Cubic Mn6PtAl from first principles

This crystal was built from V6PtAl (Pm-3) by replacing V by Mn.

r2SCAN: meta-GGA DFT (VASP), gave the structure
HSE06: hybrid DFT (VASP), at the r2SCAN geometry
PBEsol: plane-wave DFT (VASP), relaxed for itself

Computing times, on virtual CPUs of a shared AMD EPYC server
Method | k-points | One run
r2SCAN (VASP) | 8×8×8 | not given
PBEsol (VASP) | 8×8×8 | not given
v2-sregTM (VASP) | 8×8×8 | not given
r2SCAN+SOC (VASP) | 8×8×8 | not given
r2SCAN+rVV10 (VASP) | 8×8×8 | not given
HSE06 (VASP) | 6×6×6 | not given
PBEsol+DMFT (w2dynamics) | 10×10×10 | 5.8 min on 8 CPUs
One run is the wall time to compute the 8-atom cell from scratch, at fixed geometry with those k-points, plus any analysis of its bands, orbitals and charges, which differs between methods. HSE06 (VASP) takes its exact exchange from every second k-point along each axis. DMFT's k-points and times are for primitive cells, which can have fewer atoms, and one run covers its bands and all the iterations of its loop.

r2SCAN tends to overstate a metal's moments. The formation energy's elemental references include antiferromagnetic fcc Mn. HSE06 tends to make a metal's bands too wide and its moments too large, so a GGA is often nearer to measurement. The density of states is a broadened average over interpolated bands, and can be 20% or more from the value at the Fermi level itself. The spins were started parallel, and another order may lie lower.

data_Mn6PtAl
_symmetry_space_group_name_H-M 'Pm-3'
_symmetry_Int_Tables_number 200
_cell_length_a 4.954
_cell_length_b 4.954
_cell_length_c 4.954
_cell_angle_alpha 90
_cell_angle_beta 90
_cell_angle_gamma 90
loop_
_atom_site_label
_atom_site_fract_x
_atom_site_fract_y
_atom_site_fract_z
Al1 0.5 0.5 0.5
Mn1 0 0.5 0.2487
Pt1 0 0 0

At 0 K, the machine-learned potential MACE-MPA-0 finds no imaginary vibration in a supercell of 64 atoms.

Formation energy (eV/atom): r2SCAN gives −0.117, PBEsol gives −0.054
Spin moment per atom (μB): r2SCAN gives 2.83, HSE06 gives 2.97, PBEsol gives 0.41
Volume per atom (Å³): r2SCAN gives 15.19, PBEsol gives 11.45
Bulk modulus (GPa): r2SCAN gives 100, PBEsol gives 257
Density of states at E_F (states/eV per atom): r2SCAN gives 0.57, HSE06 gives 0.39, PBEsol gives 1.39
Shear modulus (GPa): r2SCAN gives 59, PBEsol gives 82

It has no band gap in r2SCAN, and the states at the Fermi level are mainly Mn d. It has none in HSE06 either. Dynamical mean-field theory (PBEsol+DMFT in w2dynamics; U = 6 eV and J = 0.76 eV on Mn d) describes the paramagnet at 600 K. Such results depend on U and J. The paramagnet is a bad metal, in which d electrons of Mn scatter too strongly to form quasiparticles, so it has no mass enhancement. It has unscreened d moments of up to 3.5 μB.